Relaxed structures: K2CuNbSe4

Films of K2CuNbSe4 with (010) faces were cut to different thicknesses. Each has the bulk's composition, and bare surfaces. The in-plane lattice was held at the bulk's, and all atoms relaxed.

K2CuNbSe4 (Fddd), relaxed in HSE06:
{"group": "Fddd", "origin": 2, "cell": {"a": 5.773, "b": 13.781, "c": 24.271}, "sites": [["Cu", "8b", 0.125, 0.125, 0.625], ["K", "16g", 0.125, 0.125, 0.3047], ["Nb", "8a", 0.125, 0.125, 0.125], ["Se", "32h", 0.1159, 0.2737, 0.4315]]}

K2CuNbSe4 (Fddd), relaxed in PBEsol:
{"group": "Fddd", "origin": 2, "cell": {"a": 5.676, "b": 13.351, "c": 23.746}, "sites": [["Cu", "8b", 0.125, 0.125, 0.625], ["K", "16g", 0.125, 0.125, 0.305], ["Nb", "8a", 0.125, 0.125, 0.125], ["Se", "32h", 0.1232, 0.2707, 0.4327]]}

K2CuNbSe4 (Fddd), relaxed in r2SCAN+rVV10:
{"group": "Fddd", "origin": 2, "cell": {"a": 5.709, "b": 13.389, "c": 23.788}, "sites": [["Cu", "8b", 0.125, 0.125, 0.625], ["K", "16g", 0.125, 0.125, 0.3049], ["Nb", "8a", 0.125, 0.125, 0.125], ["Se", "32h", 0.1212, 0.2707, 0.4327]]}

The (010) surface of K2CuNbSe4 (Fddd), 6.7 Å film, relaxed in HSE06:
16
Lattice="12.476 0.0147 0 -1.3424 5.615 0 0 0 19.122" pbc="T T F"
Se 10.785 1.127 6.904
Se 0.349 4.503 6.904
K 7.871 2.058 8.044
K 3.263 3.571 8.044
Nb -0.671 2.807 8.234
Cu 0 0 8.273
Se 4.626 1.029 9.404
Se 6.507 4.601 9.404
Se 0.941 1.786 9.718
Se 10.193 3.844 9.718
Cu 5.567 2.815 10.849
Nb 6.238 0.007 10.888
K 10.172 0.771 11.078
K 0.961 4.859 11.078
Se 7.258 1.703 12.218
Se 3.876 3.927 12.218

The (010) surface of K2CuNbSe4 (Fddd), 6.7 Å film, relaxed in PBEsol:
16
Lattice="12.2071 0.0002 0 -1.3198 5.5207 0 0 0 19.122" pbc="T T F"
Se 10.548 1.036 6.933
Se 0.339 4.485 6.933
K 7.682 1.982 8.037
K 3.205 3.539 8.037
Cu 0 0 8.328
Nb -0.66 2.76 8.257
Se 4.48 1.022 9.388
Se 6.407 4.499 9.388
Se 0.963 1.738 9.734
Se 9.924 3.783 9.734
Cu 5.444 2.76 10.794
Nb 6.104 0 10.865
K 9.969 0.779 11.085
K 0.919 4.742 11.085
Se 7.103 1.725 12.189
Se 3.784 3.796 12.189

The (010) surface of K2CuNbSe4 (Fddd), 6.7 Å film, relaxed in r2SCAN:
16
Lattice="12.412 0.0213 0 -1.3324 5.5735 0 0 0 19.122" pbc="T T F"
Se 10.731 1.081 6.911
Se 0.348 4.514 6.911
K 7.824 2.031 8.029
K 3.255 3.563 8.029
Nb -0.666 2.787 8.23
Cu 0 0 8.298
Se 4.588 1.035 9.4
Se 6.491 4.56 9.4
Se 0.952 1.762 9.722
Se 10.128 3.833 9.722
Cu 5.54 2.797 10.824
Nb 6.206 0.011 10.892
K 10.128 0.787 11.093
K 0.952 4.807 11.093
Se 7.221 1.738 12.211
Se 3.859 3.857 12.211

The (010) surface of K2CuNbSe4 (Fddd), 10.0 Å film, relaxed in HSE06:
24
Lattice="12.476 0.0147 0 -1.3424 5.615 0 0 0 22.4601" pbc="T T F"
Se 10.74 1.14 6.503
Se 0.393 4.49 6.503
Cu 0 0 7.819
Nb -0.671 2.807 7.82
K 7.941 1.954 8.064
K 3.193 3.676 8.064
Se 0.953 1.752 9.279
Se 10.181 3.878 9.279
Se 4.597 1.045 9.815
Se 6.536 4.585 9.815
Nb 6.238 0.007 11.23
K 10.667 1.066 11.23
Cu 5.567 2.815 11.23
K 0.466 4.563 11.23
Se 7.232 1.675 12.645
Se 3.902 3.955 12.645
Se 0.971 1.676 13.181
Se 10.163 3.954 13.181
K 3.839 0.974 14.396
K 7.295 4.656 14.396
Nb 0 0 14.64
Cu -0.671 2.807 14.641
Se 10.766 1.034 15.958
Se 0.368 4.596 15.958

The (010) surface of K2CuNbSe4 (Fddd), 10.0 Å film, relaxed in PBEsol:
24
Lattice="12.2071 0.0002 0 -1.3198 5.5207 0 0 0 22.4601" pbc="T T F"
Se 10.502 1.051 6.602
Se 0.385 4.47 6.602
Cu 0 0 7.94
Nb -0.66 2.76 7.915
K 7.737 1.892 8.121
K 3.151 3.629 8.121
Se 0.97 1.699 9.371
Se 9.917 3.822 9.371
Se 4.456 1.054 9.822
Se 6.431 4.467 9.822
Nb 6.104 0 11.23
K 10.406 1.029 11.23
Cu 5.444 2.76 11.23
K 0.481 4.492 11.23
Se 7.096 1.685 12.638
Se 3.791 3.836 12.638
Se 0.974 1.684 13.089
Se 9.913 3.837 13.089
K 3.791 0.949 14.339
K 7.096 4.572 14.339
Nb 0 0 14.545
Cu -0.66 2.76 14.52
Se 10.502 1.053 15.858
Se 0.385 4.468 15.858

The (010) surface of K2CuNbSe4 (Fddd), 10.0 Å film, relaxed in r2SCAN:
24
Lattice="12.412 0.0213 0 -1.3324 5.5735 0 0 0 22.4601" pbc="T T F"
Se 10.686 1.095 6.535
Se 0.394 4.5 6.535
Nb -0.666 2.787 7.842
Cu 0 0 7.866
K 7.882 1.939 8.073
K 3.198 3.656 8.073
Se 0.963 1.726 9.309
Se 10.116 3.869 9.309
Se 4.558 1.062 9.813
Se 6.521 4.532 9.813
Nb 6.206 0.011 11.23
K 10.592 1.059 11.23
Cu 5.54 2.797 11.23
K 0.487 4.536 11.23
Se 7.2 1.694 12.647
Se 3.88 3.901 12.647
Se 0.974 1.683 13.151
Se 10.106 3.912 13.151
K 3.839 0.973 14.387
K 7.24 4.622 14.387
Nb 0 0 14.618
Cu -0.666 2.787 14.594
Se 10.691 1.07 15.926
Se 0.388 4.525 15.926

The (010) surface of K2CuNbSe4 (Fddd), 13.4 Å film, relaxed in HSE06:
32
Lattice="12.476 0.0147 0 -1.3424 5.615 0 0 0 25.7982" pbc="T T F"
Se 10.775 1.135 6.64
Se 0.358 4.495 6.64
Cu 0 0 7.998
K 7.928 2.021 7.969
Nb -0.671 2.807 7.975
K 3.205 3.609 7.969
Se 0.956 1.768 9.441
Se 10.177 3.861 9.441
Se 4.609 1.043 9.483
Se 6.525 4.586 9.483
Nb 6.238 0.007 10.907
Cu 5.567 2.815 10.906
K 10.573 0.981 11.257
K 0.561 4.648 11.257
Se 7.263 1.684 12.287
Se 3.871 3.946 12.287
Se 1.025 1.676 13.511
Se 10.109 3.953 13.511
K 4.335 0.974 14.542
K 6.799 4.656 14.542
Nb 0 0 14.891
Cu -0.671 2.807 14.892
Se 10.847 1.051 16.315
Se 0.287 4.579 16.315
Se 7.194 1.776 16.357
Se 3.939 3.854 16.357
Cu 6.238 0.007 17.801
K 1.69 2.014 17.829
Nb 5.567 2.815 17.823
K 9.443 3.616 17.829
Se 4.537 1.127 19.158
Se 6.596 4.502 19.158

The (010) surface of K2CuNbSe4 (Fddd), 13.4 Å film, relaxed in PBEsol:
32
Lattice="12.2071 0.0002 0 -1.3198 5.5207 0 0 0 25.7982" pbc="T T F"
Se 10.538 1.045 6.789
Se 0.35 4.476 6.789
K 7.732 1.948 8.078
Nb -0.66 2.76 8.12
K 3.156 3.573 8.078
Cu 0 0 8.17
Se 4.461 1.042 9.566
Se 0.976 1.717 9.58
Se 9.912 3.804 9.58
Se 6.426 4.479 9.566
Nb 6.104 0 10.98
Cu 5.444 2.76 10.963
K 10.337 0.969 11.332
K 0.55 4.552 11.332
Se 7.114 1.7 12.357
Se 3.773 3.821 12.357
Se 1.01 1.699 13.441
Se 9.877 3.821 13.441
K 4.233 0.969 14.466
K 6.654 4.552 14.466
Nb 0 0 14.818
Cu -0.66 2.76 14.835
Se 10.565 1.042 16.232
Se 7.079 1.717 16.218
Se 3.808 3.804 16.218
Se 0.323 4.479 16.232
Cu 6.104 0 17.629
K 1.628 1.948 17.72
Nb 5.444 2.76 17.679
K 9.259 3.573 17.72
Se 4.434 1.045 19.009
Se 6.453 4.476 19.009

The (010) surface of K2CuNbSe4 (Fddd), 13.4 Å film, relaxed in r2SCAN:
32
Lattice="12.412 0.0213 0 -1.3324 5.5735 0 0 0 25.7982" pbc="T T F"
Se 10.722 1.089 6.691
Se 0.357 4.505 6.691
K 7.878 1.998 7.99
Nb -0.666 2.787 8.017
K 3.202 3.596 7.99
Cu 0 0 8.064
Se 4.568 1.054 9.503
Se 0.967 1.743 9.491
Se 10.113 3.852 9.491
Se 6.512 4.541 9.503
Nb 6.206 0.011 10.93
Cu 5.54 2.797 10.914
K 10.512 0.99 11.294
K 0.568 4.605 11.294
Se 7.224 1.71 12.31
Se 3.856 3.885 12.31
Se 1.018 1.699 13.488
Se 10.062 3.896 13.488
K 4.306 0.979 14.505
K 6.774 4.615 14.505
Nb 0 0 14.868
Cu -0.666 2.787 14.884
Se 10.774 1.064 16.295
Se 7.173 1.753 16.308
Se 3.907 3.841 16.308
Se 0.306 4.531 16.295
Cu 6.206 0.011 17.734
K 1.672 1.988 17.808
Nb 5.54 2.797 17.781
K 9.408 3.607 17.808
Se 4.516 1.079 19.108
Se 6.563 4.516 19.108

The (010) surface of K2CuNbSe4 (Fddd), 16.7 Å film, relaxed in HSE06:
40
Lattice="12.476 0.0147 0 -1.3424 5.615 0 0 0 29.1363" pbc="T T F"
Se 10.75 1.138 6.478
Se 0.384 4.492 6.478
Cu 0 0 7.806
Nb -0.671 2.807 7.798
K 7.921 1.995 7.942
K 3.213 3.634 7.942
Se 0.951 1.758 9.262
Se 10.183 3.872 9.262
Se 4.606 1.045 9.584
Se 6.528 4.584 9.584
Nb 6.238 0.007 11.009
Cu 5.567 2.815 11.012
K 10.579 1.007 11.116
K 0.555 4.623 11.116
Se 7.249 1.676 12.407
Se 3.885 3.954 12.407
Se 1.022 1.677 13.187
Se 10.111 3.953 13.187
Nb 0 0 14.568
K 4.203 1.005 14.568
Cu -0.671 2.807 14.568
K 6.931 4.625 14.568
Se 10.806 1.048 15.949
Se 0.328 4.582 15.949
Se 7.223 1.784 16.729
Se 3.911 3.846 16.729
K 1.243 1.743 18.021
K 9.891 3.887 18.021
Cu 6.238 0.007 18.124
Nb 5.567 2.815 18.127
Se 4.581 1.151 19.552
Se 6.553 4.479 19.552
Se 10.833 1.153 19.875
Se 0.301 4.477 19.875
K 7.967 1.803 21.194
K 3.167 3.827 21.194
Cu 0 0 21.331
Nb -0.671 2.807 21.338
Se 1.032 1.782 22.659
Se 10.102 3.847 22.659

The (010) surface of K2CuNbSe4 (Fddd), 16.7 Å film, relaxed in PBEsol:
40
Lattice="12.2071 0.0002 0 -1.3198 5.5207 0 0 0 29.1363" pbc="T T F"
Se 10.514 1.048 6.674
Se 0.373 4.473 6.674
Cu 0 0 8.026
Nb -0.66 2.76 7.991
K 7.722 1.918 8.098
K 3.165 3.603 8.098
Se 0.97 1.707 9.449
Se 9.917 3.814 9.449
Se 4.463 1.05 9.702
Se 6.424 4.471 9.702
Nb 6.104 0 11.12
Cu 5.444 2.76 11.114
K 10.335 0.985 11.232
K 0.552 4.536 11.232
Se 7.105 1.689 12.513
Se 3.783 3.832 12.513
Se 1.016 1.694 13.191
Se 9.871 3.827 13.191
Nb 0 0 14.568
K 4.135 0.988 14.568
Cu -0.66 2.76 14.568
K 6.753 4.532 14.568
Se 10.534 1.052 15.945
Se 0.353 4.469 15.945
Se 7.1 1.707 16.623
Se 3.787 3.814 16.623
K 1.224 1.725 17.904
K 9.663 3.796 17.904
Cu 6.104 0 18.023
Nb 5.444 2.76 18.017
Se 4.455 1.082 19.434
Se 6.432 4.439 19.434
Se 10.57 1.083 19.687
Se 0.317 4.438 19.687
K 7.755 1.782 21.038
K 3.133 3.739 21.038
Cu 0 0 21.111
Nb -0.66 2.76 21.145
Se 1.036 1.7 22.463
Se 9.851 3.821 22.463

The (010) surface of K2CuNbSe4 (Fddd), 16.7 Å film, relaxed in r2SCAN:
40
Lattice="12.412 0.0213 0 -1.3324 5.5735 0 0 0 29.1363" pbc="T T F"
Se 10.696 1.093 6.534
Se 0.383 4.502 6.534
Nb -0.666 2.787 7.846
Cu 0 0 7.878
K 7.867 1.968 7.981
K 3.213 3.627 7.981
Se 0.962 1.733 9.317
Se 10.118 3.862 9.317
Se 4.566 1.06 9.623
Se 6.514 4.535 9.623
Cu 5.54 2.797 11.045
Nb 6.206 0.011 11.051
K 10.514 1.009 11.155
K 0.566 4.585 11.155
Se 7.211 1.699 12.45
Se 3.868 3.896 12.45
Se 1.02 1.694 13.186
Se 10.059 3.901 13.186
Nb 0 0 14.568
K 4.193 1.003 14.568
Cu -0.666 2.787 14.568
K 6.886 4.592 14.568
Se 10.736 1.07 15.951
Se 0.344 4.524 15.951
Se 7.2 1.747 16.686
Se 3.88 3.848 16.686
K 1.246 1.74 17.982
K 9.834 3.855 17.982
Cu 6.206 0.011 18.092
Nb 5.54 2.797 18.086
Se 4.551 1.12 19.514
Se 6.528 4.475 19.514
Se 10.77 1.131 19.82
Se 0.309 4.463 19.82
K 7.906 1.803 21.155
K 3.174 3.792 21.155
Cu 0 0 21.258
Nb -0.666 2.787 21.29
Se 1.046 1.731 22.602
Se 10.034 3.863 22.602

The (010) surface of K2CuNbSe4 (Fddd), 16.7 Å film, relaxed in r2SCAN+rVV10:
40
Lattice="12.2305 -0.0109 0 -1.3274 5.5524 0 0 0 29.1363" pbc="T T F"
Se 10.517 1.044 6.636
Se 0.387 4.497 6.636
Nb -0.664 2.776 7.939
Cu 0 0 7.985
K 7.707 1.932 8.055
K 3.196 3.609 8.055
Se 0.96 1.728 9.414
Se 9.943 3.813 9.414
Se 4.475 1.04 9.691
Se 6.428 4.502 9.691
Nb 6.115 -0.005 11.118
Cu 5.452 2.771 11.112
K 10.344 0.978 11.214
K 0.559 4.564 11.214
Se 7.117 1.68 12.52
Se 3.786 3.862 12.52
Se 1.02 1.692 13.188
Se 9.883 3.85 13.188
Nb 0 0 14.568
K 4.145 0.991 14.568
Cu -0.664 2.776 14.568
K 6.758 4.55 14.568
Se 10.555 1.037 15.948
Se 0.348 4.505 15.948
Se 7.107 1.721 16.617
Se 3.796 3.82 16.617
K 1.235 1.735 17.922
K 9.668 3.807 17.922
Cu 6.115 -0.005 18.024
Nb 5.452 2.771 18.018
Se 4.462 1.097 19.445
Se 6.442 4.445 19.445
Se 10.593 1.096 19.722
Se 0.31 4.445 19.722
K 7.747 1.762 21.081
K 3.156 3.779 21.081
Cu 0 0 21.151
Nb -0.664 2.776 21.197
Se 1.051 1.716 22.501
Se 9.852 3.825 22.501
